HfNbSe4 (C2/m)

This crystal was derived from HfVSe4 (C2/m; itself made from HfSe2 by substitution) by replacing V by Nb.

Method
The geometry is from PBE+D3(BJ) (GPAW, 550 eV cutoff) under symmetry constraints.

Computing times, on virtual CPUs of a shared server
Method | k-points | One run
PBE+D3(BJ) (GPAW) | 10×7×10 | 2.4 min on 8 CPUs
One run is the wall time to compute the 6-atom cell from scratch, at fixed geometry with those k-points, plus any analysis of its bands, orbitals and charges, which differs between methods.

The density of states is a broadened average over interpolated bands, and can be 20% or more from the value at the Fermi level itself.

Properties
Formation energy (eV/atom): PBE+D3(BJ) gives −1.049
Volume per atom (Å³): PBE+D3(BJ) gives 22.23
Density of states at E_F (states/eV per atom): PBE+D3(BJ) gives 0.42

It has no band gap in PBE+D3(BJ), and the states at the Fermi level are mainly Nb d and Se p.

Structure
The crystal is monoclinic, C2/m (No. 12), with a = 13.598 Å, b = 3.554 Å, c = 6.189 Å, β = 116.9°. Its sites are Nb 2d (0, 1/2, 1/2); Se 4i (0.1347, 0, 0.796), 4i (0.6356, 0, 0.307); Hf 2a (0, 0, 0).